Orthorhombic YFeB4 from first principles

The starting structure is Materials Project mp-1207634.

Method
VASP relaxed the atoms and the lattice in PBE, with PBE PAW potentials (B, Fe_pv, Y_sv), a 520 eV cutoff, Gaussian smearing of 0.1 eV and 5×2×8 k-points along the computed cell's own vectors. The spins are collinear and spin–orbit coupling is left out, so no moment has an orbital part. An atom's moment is the part within a sphere round it, so the atoms' moments needn't add up to the cell's.

Computing times, on virtual CPUs of a shared server
Method | k-points | Work | Runs | Total CPU time
PBE (VASP) | 5×2×8 | 1 cell of 24 atoms, relaxed | 4 | 2 h
A total includes any relaxation, mostly from another method's geometry, and further runs for band edges, spin states, other properties or references, whose cells and meshes can differ.

The PBE formation energy is against the pure elements, each relaxed by the same method, and has no fitted corrections. In a test on known compounds, such values lay typically 0.05 eV per atom from measured enthalpies, and over 0.18 in one case of ten. It doesn't show whether the crystal is stable against other compounds.

Structure
The crystal is orthorhombic, Pbam (No. 55), with a = 5.888 Å, b = 11.392 Å, c = 3.375 Å. These and the sites are of the conventional cell, and the computed one has 24 atoms.

Element | Site | Position | Spin moment in PBE (μB)
B | 4g | 0.1112, 0.0459, 0 | 0.00
B | 4g | 0.1392, 0.4682, 0 | 0.00
B | 4g | 0.0242, 0.1902, 0 | 0.00
B | 4g | 0.2182, 0.3165, 0 | 0.00
Fe | 4h | 0.3671, 0.4117, 1/2 | 0.00
Y | 4h | 0.3734, 0.1504, 1/2 | 0.00

Results
Net spin moment of the 24-atom cell: PBE gives 0.00 μB
Formation energy: PBE gives −0.618 eV/atom
Volume: PBE gives 9.43 Å³ per atom

In PBE the state given has no atom with a moment of 0.1 μB or more, and no gap or one of under 0.1 eV. Its spins started with sizes of 3 μB on Fe. The crystal was first relaxed from a start with parallel spins, and two other patterns of signs were then tried at that geometry. Both ended with much the same moments as the first. An order that wasn't tried may lie lower. The relaxation kept the symmetry of the atoms and their starting spins. Any distortions of under 0.02 Å were then averaged out.

Experiment
The measured lattice constant c is 3.4094 Å at 100 K (Zhang et al., 2024), while PBE gives 3.375 Å. The measured lattice constant a is 5.9049 Å at 100 K (Zhang et al., 2024), while PBE gives 5.888 Å. The measured lattice constant b is 11.416 Å at 100 K (Zhang et al., 2024), while PBE gives 11.392 Å.